Relaxed structures: AgAlSe2

In AgAlSe2, every Ag atom was replaced by Li, Na or Au. Each began in the structure of AgAlSe2, and the atoms and the lattice relaxed within its symmetry.

AgAlSe2 (I-42d), relaxed in LDA (GPAW):
{"group": "I-42d", "cell": {"a": 5.83, "c": 10.984}, "sites": [["Ag", "4a", 0, 0, 0], ["Al", "4b", 0, 0, 0.5], ["Se", "8d", 0.2224, 0.75, 0.625]]}

AuAlSe2 (I-42d), unstable to distortion according to a learned potential, relaxed in LDA (GPAW):
{"group": "I-42d", "cell": {"a": 5.785, "c": 11.151}, "sites": [["Al", "4b", 0, 0, 0.5], ["Au", "4a", 0, 0, 0], ["Se", "8d", 0.2252, 0.75, 0.625]]}

AuAlSe2 (I-42d), held on the lattice of AgAlSe2, relaxed in PBEsol (VASP):
{"group": "I-42d", "cell": {"a": 5.908, "c": 11.037}, "sites": [["Al", "4b", 0, 0, 0.5], ["Au", "4a", 0, 0, 0], ["Se", "8d", 0.2254, 0.75, 0.625]]}

AuAlSe2 (I-42d), held on the lattice of AgAlSe2, relaxed in HSE06 (VASP):
{"group": "I-42d", "cell": {"a": 6.005, "c": 10.979}, "sites": [["Al", "4b", 0, 0, 0.5], ["Au", "4a", 0, 0, 0], ["Se", "8d", 0.2177, 0.75, 0.625]]}
